Relaxed structures from a DFT study of K on Si's site in Si3N4 (P31c)

They can include metastable forms and reference structures, such as a clean host or a free molecule. Learned potentials proposed many of the starting structures, and made any amorphous part.

A periodic cell (KN96Si71, charge -2, atomic moments summing to 0.7 μB), relaxed in r2SCAN:
168
Lattice="0 13.4278 0 11.6288 6.7139 0 -3.8763 6.7139 -11.2395" pbc="T T T"
Si 2.511 23.583 -11.229
N 5.304 13.381 -11.063
K 4.352 15.899 -11.069
N 5.36 18.406 -11.136
N -2.662 8.839 -11.009
N 1.256 11.336 -11.017
N -2.549 13.35 -11.036
N 1.231 15.577 -11.02
N -2.621 18.003 -11.021
N 1.417 20.107 -11.022
N 5.071 22.282 -11.019
N 2.711 9.346 -9.698
N -1.691 11.102 -9.716
N 2.853 13.139 -9.707
N -1.152 16.05 -9.715
N 2.217 17.817 -9.702
N -1.024 19.822 -9.711
N 6.058 24.551 -9.711
Si 1.306 12.324 -9.596
Si -1.684 12.839 -9.643
Si 6.127 12.876 -9.612
N -0.022 13.432 -9.602
N 7.758 13.422 -9.613
Si 0.313 15.127 -9.598
Si 7.976 15.175 -9.61
Si -2.57 19.027 -9.614
Si 5.199 19.041 -9.583
Si 2.247 19.569 -9.592
N 6.72 19.85 -9.638
N 3.853 20.166 -9.552
Si 4.182 21.849 -9.591
N 6.541 15.95 -9.545
N 0.005 8.954 -8.748
N 7.75 22.392 -8.74
N 3.866 15.659 -8.595
Si -0.235 7.269 -8.436
Si 1.565 9.614 -8.429
Si -1.365 9.975 -8.449
Si 3.653 13.958 -8.386
Si -2.308 16.325 -8.447
Si 5.499 16.317 -8.353
Si 2.518 16.704 -8.379
Si 7.547 20.702 -8.429
Si 6.396 23.425 -8.435
N -2.614 8.809 -8.231
N 1.208 11.302 -8.213
N 5.283 13.411 -8.192
N -2.448 13.451 -8.218
N 1.233 15.542 -8.202
N -2.67 18.011 -8.227
N 5.039 18.006 -8.206
N 1.408 20.159 -8.21
N 5.114 22.273 -8.206
N -1.035 7.024 -6.902
N 2.178 9.031 -6.897
N -1.167 10.803 -6.913
N 6.588 10.813 -6.898
N 2.821 13.697 -6.878
N -1.686 15.746 -6.925
N 2.693 17.553 -6.871
N 6.731 20.47 -6.888
Si 2.24 7.295 -6.79
Si 0.302 11.724 -6.792
Si 8.058 11.738 -6.81
N -0.007 13.426 -6.782
N 7.739 13.434 -6.797
Si -1.634 14.01 -6.8
Si 6.109 14.008 -6.778
Si 1.307 14.547 -6.774
Si 9.057 14.556 -6.812
N 6.007 15.735 -6.783
Si 4.178 18.453 -6.779
N 3.873 20.157 -6.768
Si 5.196 21.274 -6.786
N 0.002 17.917 -5.959
N 3.874 11.178 -5.916
N 7.739 17.905 -5.914
Si -1.352 16.883 -5.657
Si -0.225 6.171 -5.629
Si 2.518 10.15 -5.614
Si 5.455 10.541 -5.609
Si 3.644 12.861 -5.603
Si 6.384 16.875 -5.574
Si 9.318 17.241 -5.639
Si 1.557 17.255 -5.601
Si 7.524 19.599 -5.62
N 1.42 6.698 -5.404
N 5.089 8.855 -5.395
N 1.238 11.31 -5.405
N 8.999 11.329 -5.441
N 5.288 13.382 -5.395
N 1.209 15.564 -5.398
N 8.945 15.559 -5.415
N 5.11 18.046 -5.389
N 9.171 20.117 -5.416
N -1.158 16.067 -4.157
N -1.035 6.414 -4.106
N 2.717 9.326 -4.087
N 6.074 11.112 -4.075
N 2.832 13.114 -4.08
N 2.178 17.835 -4.075
N 9.973 17.803 -4.127
N 6.707 19.856 -4.095
Si 2.236 6.145 -3.971
N 3.869 6.728 -3.962
Si 4.199 8.426 -3.967
Si 1.298 12.299 -3.972
Si 9.064 12.302 -4.006
Si 6.118 12.848 -3.97
N -0.019 13.424 -3.977
N 7.746 13.434 -3.997
Si 0.286 15.137 -3.969
Si 8.058 15.135 -3.985
N 6.595 16.065 -4.049
Si 5.186 19.038 -3.972
Si 9.983 19.533 -3.996
N 3.88 15.67 -3.153
N -0.007 8.937 -3.134
N 7.778 8.937 -3.101
Si -0.243 7.25 -2.801
Si 7.549 7.243 -2.81
Si 1.565 9.572 -2.811
Si 9.4 9.586 -2.797
Si 6.455 9.995 -2.795
Si 3.631 13.99 -2.811
Si 5.436 16.332 -2.798
Si 2.525 16.692 -2.807
Si 10.282 16.698 -2.827
N 1.408 6.746 -2.604
N 5.134 8.852 -2.581
N 1.21 11.262 -2.601
N 8.947 11.289 -2.645
N 5.273 13.449 -2.596
N 1.27 15.515 -2.615
N 8.978 15.582 -2.609
N 5.093 18.023 -2.589
N 9.121 19.994 -2.602
N 10.099 8.882 -1.487
N 2.778 4.035 -1.268
N 6.717 7.023 -1.268
Si 10.04 7.261 -1.262
N 2.178 9.005 -1.274
N 6.654 10.842 -1.25
N 2.839 13.746 -1.276
N 10.537 13.753 -1.31
N 6.013 15.753 -1.257
N 10.478 17.494 -1.28
Si 4.188 5.014 -1.165
N 3.85 6.715 -1.161
Si 5.17 7.835 -1.172
Si 0.327 11.691 -1.169
Si 8.168 11.826 -1.193
N 0.028 13.364 -1.176
N 7.709 13.497 -1.231
Si 6.09 14.019 -1.177
Si 1.275 14.559 -1.159
Si 9.038 14.588 -1.191
Si 2.178 7.251 -1.132
N 0.201 4.574 -0.594
N 3.873 11.191 -0.327
N 7.746 17.883 -0.317
Si 1.578 3.791 -0.013
Si 7.536 6.131 -0.009
Si 2.526 10.139 -0.012
Si 5.447 10.571 -0.01
Si 11.035 12.655 -0.03
Si 3.643 12.885 -0.008
Si 9.329 17.25 -0.001

A periodic cell (KN96Si71, atomic moments summing to 0.7 μB), relaxed in r2SCAN:
168
Lattice="0 13.4278 0 11.6288 6.7139 0 -3.8763 6.7139 -11.2395" pbc="T T T"
Si -2.196 10.567 -11.215
Si 2.514 23.576 -11.237
N -2.738 8.942 -11.063
N -2.406 13.091 -11.109
N 5.302 13.381 -11.053
K 4.234 15.857 -11.08
N 5.336 18.371 -11.131
N 1.268 11.339 -11.024
N 1.231 15.579 -11.028
N -2.633 17.999 -11.019
N 1.396 20.101 -11.026
N 5.062 22.283 -11.028
N 2.706 9.342 -9.706
N -1.579 11.066 -9.668
N 2.859 13.138 -9.71
N -1.166 16.025 -9.724
N 2.215 17.812 -9.715
N -1.04 19.832 -9.716
N 6.649 19.882 -9.658
N 6.06 24.548 -9.712
Si 1.322 12.312 -9.594
Si -1.612 12.783 -9.576
Si 6.125 12.863 -9.606
N 0.001 13.433 -9.601
N 7.755 13.44 -9.628
Si 0.315 15.129 -9.603
Si 8.008 15.177 -9.626
Si -2.575 19.024 -9.614
Si 2.22 19.564 -9.595
N 3.824 20.164 -9.566
Si 4.175 21.852 -9.596
N 6.568 16.007 -9.535
Si 5.144 19.053 -9.536
N 7.744 22.384 -8.758
N 0.018 8.927 -8.73
N 3.856 15.656 -8.606
Si -2.317 16.32 -8.452
Si 7.528 20.697 -8.451
Si -0.233 7.248 -8.43
Si 1.574 9.606 -8.424
Si -1.329 9.947 -8.407
Si 3.649 13.948 -8.385
Si 2.5 16.708 -8.382
Si 6.391 23.417 -8.437
Si 5.453 16.319 -8.345
N -2.618 8.807 -8.24
N 1.215 11.295 -8.209
N -2.458 13.442 -8.238
N 5.288 13.425 -8.201
N 1.226 15.543 -8.205
N -2.678 18.007 -8.231
N 5.017 18 -8.199
N 1.401 20.134 -8.203
N 5.108 22.266 -8.212
N -1.047 7.012 -6.905
N 2.186 9.025 -6.896
N -1.155 10.79 -6.891
N 6.583 10.806 -6.904
N 2.818 13.696 -6.882
N -1.695 15.741 -6.929
N 2.684 17.548 -6.874
N 6.728 20.46 -6.903
Si 2.236 7.292 -6.793
Si 0.311 11.719 -6.784
Si 8.052 11.728 -6.809
N -0.014 13.419 -6.789
N 7.736 13.426 -6.801
Si -1.64 14.008 -6.807
Si 6.109 13.999 -6.779
Si 1.301 14.541 -6.782
Si 9.051 14.546 -6.81
N 6.03 15.736 -6.816
Si 4.16 18.452 -6.764
N 3.869 20.152 -6.775
Si 5.193 21.271 -6.789
N -0.008 17.91 -5.955
N 3.869 11.176 -5.914
N 7.744 17.905 -5.922
Si -1.36 16.876 -5.66
Si -0.23 6.166 -5.631
Si 2.518 10.143 -5.609
Si 5.449 10.537 -5.618
Si 3.637 12.859 -5.603
Si 6.392 16.878 -5.586
Si 9.318 17.241 -5.63
Si 1.548 17.251 -5.606
Si 7.524 19.599 -5.63
N 1.413 6.694 -5.411
N 5.087 8.851 -5.398
N 1.24 11.305 -5.398
N 8.989 11.318 -5.435
N 5.281 13.391 -5.399
N 1.203 15.559 -5.407
N 8.94 15.558 -5.422
N 5.113 18.04 -5.397
N 9.17 20.119 -5.422
N -1.164 16.057 -4.151
N -1.04 6.41 -4.107
N 2.707 9.317 -4.078
N 6.072 11.116 -4.085
N 2.829 13.113 -4.078
N 6.586 16.052 -4.072
N 2.179 17.831 -4.086
N 9.963 17.813 -4.115
N 6.712 19.858 -4.101
Si 2.236 6.137 -3.992
N 3.868 6.721 -3.971
Si 4.192 8.42 -3.975
Si 1.304 12.29 -3.968
Si 9.059 12.309 -4.015
Si 6.109 12.852 -3.975
N -0.011 13.422 -3.973
N 7.74 13.432 -3.992
Si 0.294 15.132 -3.986
Si 8.052 15.134 -3.996
Si 5.19 19.035 -3.982
Si 9.994 19.541 -4.008
N 3.878 15.665 -3.166
N -0.023 8.928 -3.108
N 7.77 8.948 -3.097
Si -0.255 7.24 -2.801
Si 7.541 7.249 -2.818
Si 1.554 9.561 -2.802
Si 9.374 9.604 -2.83
Si 6.428 10 -2.811
Si 3.63 13.99 -2.817
Si 5.437 16.324 -2.814
Si 2.535 16.693 -2.823
Si 10.273 16.706 -2.821
N 1.398 6.725 -2.618
N 5.131 8.851 -2.59
N 1.213 11.256 -2.592
N 8.962 11.299 -2.633
N 5.265 13.444 -2.597
N 1.246 15.549 -2.618
N 8.957 15.599 -2.616
N 5.113 18.017 -2.604
N 9.142 20.046 -2.609
N 10.016 8.876 -1.463
N 2.807 4.032 -1.282
N 6.732 7.028 -1.272
N 2.155 8.965 -1.254
N 6.634 10.844 -1.261
N 10.477 13.724 -1.326
N 2.831 13.771 -1.273
N 6.011 15.75 -1.268
N 10.469 17.516 -1.282
Si 4.223 5.011 -1.181
N 3.89 6.713 -1.189
Si 2.23 7.216 -1.199
Si 10.04 7.227 -1.232
Si 5.187 7.841 -1.181
Si 0.328 11.696 -1.168
Si 8.116 11.823 -1.218
N 0.037 13.386 -1.17
N 7.69 13.49 -1.219
Si 6.068 14.019 -1.175
Si 1.282 14.588 -1.175
Si 8.995 14.61 -1.21
N 0.612 5.189 -0.253
N 3.849 11.188 -0.333
N 7.749 17.88 -0.326
Si 7.531 6.119 -0.011
Si 2.51 10.126 -0.009
Si 5.422 10.576 -0.016
Si 10.714 12.584 -0.049
Si 3.622 12.885 -0.012
Si 9.329 17.25 -0.001

A periodic cell (KN48Si35, charge +1, net moment 2 μB), relaxed in HSE06:
84
Lattice="3.8763 -6.7139 5.6197 -7.7525 0 5.6197 -3.8763 -6.7139 -5.6197" pbc="T T T"
N -3.891 -6.707 -3.993
N -2.715 -8.891 -2.622
N -6.364 -6.725 -2.558
N -2.639 -4.592 -2.592
N -1.581 -11.203 -1.445
N -1.16 -6.449 -1.284
N -4.983 -9.365 -1.208
Si -3.522 -8.398 -1.152
N -3.943 -6.709 -1.185
N -8.812 -6.402 -1.245
Si -2.658 -5.57 -1.169
N -5.626 -4.406 -1.197
N -1.169 -2.626 -1.212
Si -5.558 -6.145 -1.143
Si -6.172 -9.62 0.029
Si -0.926 -7.53 0.046
Si -8.014 -7.279 0.021
N -2.392 -8.519 0.147
Si -5.238 -3.28 0.057
Si -2.325 -2.893 0.052
N -6.375 -6.758 0.24
N -2.723 -4.577 0.236
Si 0.316 -11.719 1.632
N -5.553 -9.04 1.565
Si -10.36 -7.844 1.632
N -8.816 -7.028 1.562
N -1.161 -6.965 1.641
N -5.061 -4.1 1.584
N -1.7 -2.309 1.577
Si -2.647 -7.826 1.725
Si -5.546 -7.286 1.654
N -3.948 -6.697 1.7
Si -3.59 -5.009 1.681
Si -1.649 -0.57 1.671
N -1.065 -10.76 1.806
N -3.855 -11.24 2.478
N -0.07 -4.518 2.508
N -7.761 -4.497 2.573
Si -4.12 -12.911 2.838
Si -5.155 -10.197 2.816
Si -0.259 -6.202 2.85
Si 1.472 -3.889 2.76
Si -2.339 -10.549 2.89
Si -8.035 -6.147 2.858
Si -6.19 -3.855 2.863
Si -9.087 -3.462 2.898
Si -1.376 -3.437 2.857
N -6.491 -11.325 3.011
N -2.754 -8.88 3.05
N 1.369 -6.785 3.042
N -6.402 -6.743 3.047
N -2.668 -4.578 3.071
N -6.545 -2.168 3.072
K -7.818 -9.052 3.207
N -4.998 -9.407 4.368
N -1.05 -6.412 4.386
Si 2.225 -6.208 4.446
N -5.604 -4.477 4.394
Si -6.467 -12.286 4.462
Si -3.571 -8.427 4.496
N -3.888 -6.729 4.471
Si -5.54 -6.223 4.457
Si -2.581 -5.599 4.469
Si -7.441 -1.719 4.481
N -0.015 -8.953 5.357
N -3.885 -2.263 5.364
N -7.145 -8.227 5.495
Si -5.234 -3.317 5.626
Si -6.06 -9.583 5.722
Si -0.251 -7.268 5.657
N -6.623 -11.207 5.809
N -6.291 -7.051 5.806
N -6.498 -2.139 5.849
N -2.634 -8.83 5.871
N 1.398 -6.714 5.862
N -2.685 -4.589 5.856
N -5.428 -9.086 7.235
N -1.054 -7.035 7.189
N -5.07 -4.163 7.151
Si -2.57 -7.867 7.303
Si -5.5 -7.373 7.327
N -3.891 -6.744 7.307
Si -3.565 -5.066 7.257
N -3.882 -6.73 10.091

A periodic cell (KN48Si35, net moment 1 μB), relaxed in HSE06:
84
Lattice="3.8763 -6.7139 5.6197 -7.7525 0 5.6197 -3.8763 -6.7139 -5.6197" pbc="T T T"
N -3.854 -6.699 -4.015
N -2.65 -8.846 -2.624
N -6.34 -6.693 -2.596
N -2.64 -4.55 -2.625
N -1.538 -11.233 -1.435
N -4.969 -9.287 -1.258
N -8.807 -6.386 -1.263
N -1.149 -6.414 -1.316
N -1.133 -2.635 -1.258
Si -3.49 -8.311 -1.217
N -3.924 -6.644 -1.218
Si -5.544 -6.125 -1.167
Si -2.626 -5.523 -1.205
N -5.607 -4.386 -1.181
Si -6.186 -9.557 -0.022
Si -0.907 -7.541 -0.036
Si -8.001 -7.262 -0.007
Si -2.278 -2.878 0.017
K -3.491 -10.985 0.123
N -2.402 -8.474 0.124
Si -5.21 -3.26 0.06
N -6.349 -6.76 0.209
N -2.689 -4.555 0.214
N -5.506 -9.029 1.513
N -8.783 -7.016 1.523
N -1.654 -2.296 1.54
Si 0.32 -11.703 1.599
Si -10.307 -7.842 1.615
Si -5.522 -7.283 1.635
N -1.109 -6.935 1.579
N -5.025 -4.081 1.574
Si -1.615 -0.555 1.627
Si -2.601 -7.773 1.705
N -3.921 -6.669 1.681
Si -3.549 -4.985 1.662
N -1.099 -10.796 1.79
N -7.741 -4.52 2.543
N 0.048 -4.469 2.524
N -3.862 -11.189 2.579
Si -4.106 -12.886 2.845
Si -5.212 -10.137 2.835
Si -7.997 -6.198 2.837
Si -0.189 -6.163 2.793
Si -6.18 -3.857 2.836
Si 1.661 -3.843 2.833
Si -9.059 -3.459 2.839
Si -1.285 -3.419 2.811
Si -2.315 -10.513 2.931
N -6.478 -11.297 2.999
N -2.692 -8.834 3.037
N 1.395 -6.824 3.001
N -6.355 -6.729 3.018
N -2.594 -4.559 3.032
N -6.525 -2.163 3.027
Si -6.479 -12.265 4.436
N -4.957 -9.361 4.357
N -3.845 -6.694 4.447
N -0.995 -6.386 4.355
Si -5.508 -6.208 4.424
Si 2.294 -6.158 4.361
Si -2.536 -5.57 4.439
N -5.578 -4.461 4.364
Si -3.537 -8.392 4.476
Si -7.409 -1.72 4.452
N 0.017 -8.963 5.329
N -3.879 -2.231 5.275
N -7.128 -8.215 5.398
Si -0.207 -7.29 5.616
Si -5.216 -3.292 5.596
Si -6.073 -9.562 5.656
N -6.263 -7.059 5.747
N -6.602 -11.194 5.79
N -2.59 -8.791 5.849
N 1.443 -6.743 5.804
N -2.622 -4.55 5.828
N -6.478 -2.127 5.823
N -5.017 -4.098 7.098
N -5.405 -9.081 7.174
N -1.012 -6.996 7.155
Si -2.545 -7.824 7.282
Si -5.473 -7.367 7.278
N -3.864 -6.701 7.267
Si -3.553 -4.997 7.251
N -3.839 -6.753 10.061

A periodic cell (KN48Si35, charge -1), relaxed in HSE06:
84
Lattice="3.8763 -6.7139 5.6197 -7.7525 0 5.6197 -3.8763 -6.7139 -5.6197" pbc="T T T"
N -3.85 -6.691 -4.013
N -2.655 -8.848 -2.635
N -6.351 -6.717 -2.584
N -2.628 -4.556 -2.626
N -1.516 -11.243 -1.486
N -4.96 -9.299 -1.257
N -8.813 -6.397 -1.254
N -1.142 -6.414 -1.318
N -1.127 -2.642 -1.257
Si -3.49 -8.308 -1.226
N -3.925 -6.643 -1.221
Si -5.545 -6.117 -1.169
Si -2.625 -5.518 -1.217
N -5.631 -4.393 -1.161
Si -6.171 -9.565 -0.016
Si -0.905 -7.539 -0.038
Si -7.994 -7.268 -0.006
Si -2.278 -2.877 0.017
N -2.403 -8.454 0.109
Si -5.217 -3.274 0.055
K -3.403 -10.965 0.153
N -6.342 -6.769 0.21
N -2.678 -4.559 0.218
N -5.5 -9.036 1.521
N -8.772 -7.029 1.526
N -1.654 -2.291 1.54
Si 0.225 -11.643 1.618
Si -10.313 -7.828 1.612
Si -5.516 -7.29 1.634
N -1.107 -6.938 1.58
N -5.015 -4.081 1.579
Si -1.608 -0.534 1.626
N -1.213 -10.881 1.678
Si -2.595 -7.789 1.705
N -3.915 -6.675 1.685
Si -3.542 -4.991 1.659
N -7.731 -4.521 2.538
N 0.045 -4.475 2.51
N -3.858 -11.194 2.608
Si -5.195 -10.153 2.844
Si -7.995 -6.197 2.833
Si -0.186 -6.169 2.791
Si -6.174 -3.857 2.833
Si 1.658 -3.847 2.815
Si -9.063 -3.473 2.837
Si -1.282 -3.418 2.805
Si -4.105 -12.878 2.853
Si -2.244 -10.54 2.881
N -6.477 -11.3 3.006
N -2.682 -8.847 3.034
N 1.392 -6.84 2.998
N -6.35 -6.731 3.018
N -2.59 -4.562 3.034
N -6.518 -2.163 3.028
N -4.959 -9.354 4.359
N -3.838 -6.7 4.446
N -0.99 -6.387 4.355
Si -5.5 -6.212 4.423
Si 2.296 -6.153 4.353
Si -2.53 -5.574 4.443
N -5.571 -4.463 4.361
Si -6.484 -12.259 4.456
Si -3.525 -8.405 4.467
Si -7.409 -1.719 4.451
N 0.012 -8.969 5.332
N -3.866 -2.237 5.271
N -7.128 -8.219 5.4
Si -0.202 -7.293 5.618
Si -5.209 -3.288 5.588
Si -6.073 -9.57 5.66
N -6.262 -7.052 5.749
N -6.598 -11.192 5.806
N 1.445 -6.759 5.79
N -2.618 -4.555 5.832
N -6.47 -2.124 5.818
N -2.587 -8.792 5.851
N -5.014 -4.099 7.082
N -5.396 -9.085 7.175
N -1.01 -6.997 7.157
Si -2.541 -7.823 7.281
Si -5.471 -7.373 7.278
N -3.864 -6.701 7.269
Si -3.551 -4.996 7.259
N -3.838 -6.755 10.059

A periodic cell (KN48Si35, charge -2, net moment 1 μB), relaxed in HSE06:
84
Lattice="3.8763 -6.7139 5.6197 -7.7525 0 5.6197 -3.8763 -6.7139 -5.6197" pbc="T T T"
N -3.847 -6.71 -4.004
N -2.658 -8.846 -2.636
N -6.346 -6.719 -2.58
N -2.615 -4.568 -2.613
N -1.502 -11.257 -1.483
N -8.796 -6.417 -1.259
N -1.078 -6.382 -1.303
N -1.133 -2.642 -1.272
N -4.949 -9.284 -1.243
Si -3.443 -8.293 -1.194
N -3.904 -6.627 -1.225
Si -5.525 -6.111 -1.17
Si -2.577 -5.533 -1.198
N -5.634 -4.386 -1.155
Si -6.158 -9.558 -0.004
Si -0.587 -7.471 -0.019
Si -7.97 -7.263 0
Si -2.274 -2.88 0.016
N -2.377 -8.422 0.106
Si -5.222 -3.263 0.055
K -3.374 -10.939 0.157
N -6.318 -6.76 0.219
N -2.66 -4.559 0.23
N -5.509 -9.028 1.542
N -8.759 -7.027 1.525
N -1.653 -2.295 1.542
Si 0.24 -11.671 1.632
Si -10.301 -7.832 1.617
N -1.036 -6.969 1.598
N -5.004 -4.069 1.576
Si -1.603 -0.539 1.633
N -1.199 -10.906 1.696
Si -2.544 -7.789 1.659
Si -5.493 -7.274 1.657
N -3.886 -6.666 1.698
Si -3.531 -4.985 1.669
N -7.737 -4.485 2.492
N 0.055 -4.467 2.541
N -3.856 -11.188 2.613
Si -7.987 -6.168 2.824
Si -0.172 -6.163 2.82
Si -6.176 -3.841 2.82
Si 1.675 -3.833 2.832
Si -9.089 -3.447 2.799
Si -1.27 -3.408 2.826
Si -4.1 -12.877 2.853
Si -2.238 -10.528 2.883
Si -5.204 -10.153 2.857
N -6.466 -11.33 3.012
N -2.684 -8.835 3.025
N 1.392 -6.849 3.02
N -6.338 -6.682 3.021
N -2.583 -4.556 3.049
N -6.531 -2.149 3.01
Si 2.303 -6.165 4.35
N -5.563 -4.419 4.341
N -4.979 -9.349 4.371
N -1.006 -6.383 4.37
Si -7.411 -1.73 4.444
Si -6.468 -12.294 4.465
Si -3.547 -8.395 4.456
N -3.881 -6.693 4.473
Si -5.558 -6.172 4.491
Si -2.556 -5.576 4.457
N -7.549 -8.85 5.06
N 0.015 -8.966 5.336
N -3.85 -2.229 5.275
Si -6.16 -9.628 5.62
Si -0.204 -7.289 5.622
Si -5.201 -3.272 5.585
N -2.598 -8.783 5.844
N -6.416 -6.802 5.816
N 1.446 -6.759 5.798
N -2.623 -4.549 5.843
N -6.467 -2.119 5.815
N -6.523 -11.296 5.85
N -5.514 -9.054 7.132
N -5.004 -4.065 7.09
Si -5.554 -7.321 7.208
N -1.016 -6.994 7.158
Si -2.566 -7.806 7.271
N -3.898 -6.701 7.259
Si -3.565 -4.998 7.27
N -3.836 -6.773 10.06

A periodic cell (KN48Si35, charge -3), relaxed in HSE06:
84
Lattice="3.8763 -6.7139 5.6197 -7.7525 0 5.6197 -3.8763 -6.7139 -5.6197" pbc="T T T"
N -3.836 -6.718 -4.01
N -2.678 -8.848 -2.622
N -6.338 -6.719 -2.576
N -2.588 -4.58 -2.617
N -1.513 -11.282 -1.49
N -5.014 -9.284 -1.29
N -8.788 -6.409 -1.255
N -1.014 -6.349 -1.272
N -1.123 -2.643 -1.291
Si -3.494 -8.332 -1.159
N -3.881 -6.629 -1.236
Si -5.5 -6.103 -1.172
Si -2.541 -5.55 -1.191
N -5.637 -4.38 -1.158
Si -6.164 -9.549 -0.012
Si -0.221 -7.326 -0.024
Si -7.956 -7.246 0.007
Si -5.22 -3.259 0.045
Si -2.265 -2.879 -0.001
K -3.437 -11.014 0.14
N -2.71 -8.651 0.215
N -6.3 -6.75 0.222
N -2.649 -4.555 0.222
N -8.743 -7.028 1.541
N -1.015 -6.978 1.528
N -1.651 -2.294 1.525
Si 0.253 -11.675 1.627
N -5.559 -9.023 1.552
Si -10.293 -7.837 1.636
Si -2.529 -7.832 1.604
N -4.985 -4.056 1.567
Si -1.595 -0.535 1.632
N -1.21 -10.971 1.716
Si -5.466 -7.273 1.659
N -3.864 -6.662 1.712
Si -3.521 -4.995 1.659
N -7.715 -4.47 2.478
N 0.053 -4.474 2.532
N -3.86 -11.173 2.618
Si -7.963 -6.153 2.83
Si -0.177 -6.181 2.789
Si -6.156 -3.823 2.806
Si 1.672 -3.826 2.848
Si -9.083 -3.436 2.761
Si -1.278 -3.414 2.806
Si -4.088 -12.863 2.858
Si -2.241 -10.51 2.874
Si -5.209 -10.132 2.867
N -6.457 -11.327 3.017
N -2.639 -8.812 3.05
N 1.387 -6.873 3.025
N -6.304 -6.653 3.029
N -2.577 -4.567 3.035
N -6.513 -2.135 3.014
Si 2.302 -6.178 4.347
N -5.526 -4.38 4.326
N -4.984 -9.33 4.372
N -0.998 -6.391 4.355
Si -2.538 -5.573 4.449
Si -7.404 -1.725 4.445
Si -6.465 -12.28 4.477
Si -3.544 -8.398 4.455
N -3.856 -6.686 4.482
Si -5.501 -6.12 4.48
N -7.634 -8.836 5.124
N 0.02 -8.969 5.321
N -3.852 -2.209 5.275
Si -6.268 -9.577 5.583
Si -0.197 -7.296 5.613
Si -5.189 -3.252 5.595
N 1.453 -6.777 5.793
N -2.622 -4.543 5.838
N -6.466 -2.115 5.821
N -6.509 -11.292 5.857
N -2.588 -8.773 5.85
N -6.327 -6.608 5.882
N -5.506 -9.031 7.106
N -4.988 -4.034 7.104
Si -5.515 -7.304 7.228
N -0.999 -6.985 7.154
Si -2.548 -7.795 7.273
N -3.871 -6.686 7.275
Si -3.556 -4.979 7.276
N -3.829 -6.771 10.06

A periodic cell (KN48Si35, charge +1, net moment 2 μB), relaxed in DD-RSH-CAM:
84
Lattice="3.8763 -6.7139 5.6197 -7.7525 0 5.6197 -3.8763 -6.7139 -5.6197" pbc="T T T"
N -3.887 -6.711 -3.997
N -2.719 -8.894 -2.627
N -6.362 -6.713 -2.566
N -2.631 -4.598 -2.594
N -1.588 -11.218 -1.454
N -1.162 -6.448 -1.283
N -4.986 -9.36 -1.208
Si -3.524 -8.39 -1.158
N -3.945 -6.704 -1.191
N -8.813 -6.403 -1.242
Si -2.658 -5.569 -1.171
N -5.629 -4.403 -1.189
N -1.17 -2.627 -1.211
Si -5.557 -6.142 -1.145
Si -6.173 -9.619 0.031
Si -8.011 -7.281 0.023
N -2.396 -8.493 0.142
Si -0.924 -7.52 0.05
Si -5.238 -3.279 0.063
Si -2.327 -2.894 0.055
N -6.372 -6.767 0.233
N -2.732 -4.575 0.232
Si 0.322 -11.724 1.635
N -5.558 -9.04 1.569
Si -10.356 -7.846 1.628
N -8.812 -7.029 1.564
N -1.161 -6.964 1.646
N -5.062 -4.099 1.588
N -1.698 -2.311 1.578
Si -2.647 -7.819 1.723
Si -5.546 -7.286 1.651
N -3.95 -6.696 1.699
Si -3.591 -5.008 1.68
Si -1.646 -0.572 1.668
N -1.067 -10.776 1.828
N -3.861 -11.237 2.5
N -0.069 -4.519 2.524
N -7.761 -4.498 2.587
Si -4.12 -12.909 2.842
Si -5.161 -10.194 2.822
Si 1.471 -3.89 2.755
Si -2.346 -10.548 2.905
Si -0.256 -6.203 2.853
Si -8.035 -6.146 2.862
Si -6.192 -3.856 2.864
Si -9.087 -3.464 2.898
Si -1.374 -3.44 2.859
N -6.492 -11.327 3.01
N -2.762 -8.879 3.044
N 1.37 -6.791 3.031
N -6.401 -6.736 3.042
N -2.659 -4.586 3.065
N -6.555 -2.171 3.064
K -7.821 -9.051 3.213
N -5.001 -9.401 4.372
N -1.047 -6.415 4.389
Si 2.225 -6.224 4.434
N -5.6 -4.476 4.393
Si -6.469 -12.288 4.461
Si -3.571 -8.425 4.494
N -3.884 -6.729 4.467
Si -5.535 -6.224 4.451
Si -2.578 -5.6 4.468
Si -7.44 -1.722 4.479
N -0.016 -8.954 5.374
N -3.883 -2.262 5.375
N -7.144 -8.219 5.495
Si -5.229 -3.317 5.625
Si -6.065 -9.578 5.722
Si -0.25 -7.271 5.661
N -6.631 -11.203 5.806
N -6.277 -7.058 5.799
N -6.49 -2.135 5.843
N -2.628 -8.822 5.865
N 1.403 -6.728 5.853
N -2.691 -4.588 5.851
N -5.432 -9.09 7.235
N -1.053 -7.033 7.191
N -5.069 -4.158 7.151
Si -2.57 -7.864 7.301
Si -5.497 -7.377 7.32
N -3.89 -6.742 7.302
Si -3.566 -5.065 7.255
N -3.881 -6.735 10.085
